Relaxed structures: PtPBr

In PtPBr, one P atom in 9 was replaced by C, O or Ge. All runs used one cell of 27 atoms, in which the atoms and the lattice relaxed.

PtPBr (P3m1), relaxed in r2SCAN+D3(BJ) (VASP):
{"group": "P3m1", "cell": {"a": 3.49, "c": 6.206}, "sites": [["Br", "1a", 0, 0, 0.2581], ["P", "1c", "2/3", "1/3", 0.7716], ["Pt", "1b", "1/3", "2/3", 0.9702]]}

C substituting for P in PtPBr (P3m1), 1 in 9, relaxed in r2SCAN+D3(BJ) (VASP):
{"group": "R3m", "cell": {"a": 10.411, "c": 18.434}, "sites": [["Br", "9b", 0.2217, 0.4434, 0.6869], ["Br", "9b", 0.2218, 0.4436, 0.0285], ["Br", "9b", 0.2221, 0.4442, 0.3574], ["C", "3a", 0, 0, 0.1655], ["P", "3a", 0, 0, 0.5238], ["P", "3a", 0, 0, 0.8543], ["P", "18c", 0.0042, 0.3352, 0.8559], ["Pt", "9b", 0.1038, 0.2076, 0.1236], ["Pt", "9b", 0.1103, 0.5551, 0.454], ["Pt", "9b", 0.1109, 0.2217, 0.4567]]}

C substituting for P in PtPBr (P3m1), 1 in 9, relaxed in rev-vdW-DF2 (VASP):
{"group": "R3m", "cell": {"a": 10.503, "c": 17.671}, "sites": [["Br", "9b", 0.2194, 0.4388, 0.6716], ["Br", "9b", 0.2213, 0.4427, 0.0277], ["Br", "9b", 0.2219, 0.4438, 0.3578], ["C", "3a", 0, 0, 0.1504], ["P", "3a", 0, 0, 0.533], ["P", "3a", 0, 0, 0.8597], ["P", "18c", 0.0077, 0.3392, 0.8612], ["Pt", "9b", 0.1047, 0.2094, 0.12], ["Pt", "9b", 0.1081, 0.554, 0.4567], ["Pt", "9b", 0.1106, 0.2212, 0.4627]]}

O substituting for P in PtPBr (P3m1), 1 in 9, relaxed in r2SCAN+D3(BJ) (VASP):
{"group": "R3m", "cell": {"a": 10.461, "c": 18.127}, "sites": [["Br", "9b", 0.221, 0.4419, 0.3526], ["Br", "9b", 0.2215, 0.443, 0.0266], ["Br", "9b", 0.2219, 0.4438, 0.6927], ["O", "3a", 0, 0, 0.8256], ["P", "3a", 0, 0, 0.1948], ["P", "3a", 0, 0, 0.5233], ["P", "18c", 0.0016, 0.3276, 0.8563], ["Pt", "9b", 0.1082, 0.5541, 0.4514], ["Pt", "9b", 0.1084, 0.5542, 0.1228], ["Pt", "9b", 0.111, 0.222, 0.1269]]}

O substituting for P in PtPBr (P3m1), 1 in 9, relaxed in rev-vdW-DF2 (VASP):
{"group": "R3m", "cell": {"a": 10.54, "c": 17.731}, "sites": [["Br", "9b", 0.221, 0.4419, 0.6829], ["Br", "9b", 0.2215, 0.4429, 0.358], ["Br", "9b", 0.222, 0.111, 0.3564], ["O", "3a", 0, 0, 0.1602], ["P", "3a", 0, 0, 0.5307], ["P", "3a", 0, 0, 0.8589], ["P", "18c", 0.002, 0.3276, 0.1919], ["Pt", "9b", 0.108, 0.554, 0.4567], ["Pt", "9b", 0.1081, 0.554, 0.7849], ["Pt", "9b", 0.1108, 0.2217, 0.4608]]}

Ge substituting for P in PtPBr (P3m1), 1 in 9, relaxed in r2SCAN+D3(BJ) (VASP):
{"group": "R3m", "cell": {"a": 10.562, "c": 17.889}, "sites": [["Br", "9b", 0.2186, 0.1093, 0.0313], ["Br", "9b", 0.2203, 0.1101, 0.6892], ["Br", "9b", 0.2208, 0.1104, 0.3438], ["Ge", "3a", 0, 0, 0.1993], ["P", "3a", 0, 0, 0.5168], ["P", "3a", 0, 0, 0.8588], ["P", "18c", 0.0038, 0.3419, 0.1893], ["Pt", "9b", 0.0984, 0.5492, 0.792], ["Pt", "9b", 0.1104, 0.2208, 0.7908], ["Pt", "9b", 0.1106, 0.2212, 0.4493]]}

Ge substituting for P in PtPBr (P3m1), 1 in 9, relaxed in rev-vdW-DF2 (VASP):
{"group": "R3m", "cell": {"a": 10.641, "c": 17.585}, "sites": [["Br", "9b", 0.2182, 0.1091, 0.0303], ["Br", "9b", 0.2203, 0.1101, 0.687], ["Br", "9b", 0.2206, 0.1103, 0.3399], ["Ge", "3a", 0, 0, 0.2031], ["P", "3a", 0, 0, 0.5181], ["P", "3a", 0, 0, 0.8608], ["P", "18c", 0.0041, 0.3424, 0.1912], ["Pt", "9b", 0.0975, 0.5488, 0.7926], ["Pt", "9b", 0.1103, 0.2206, 0.7913], ["Pt", "9b", 0.1104, 0.2208, 0.4491]]}
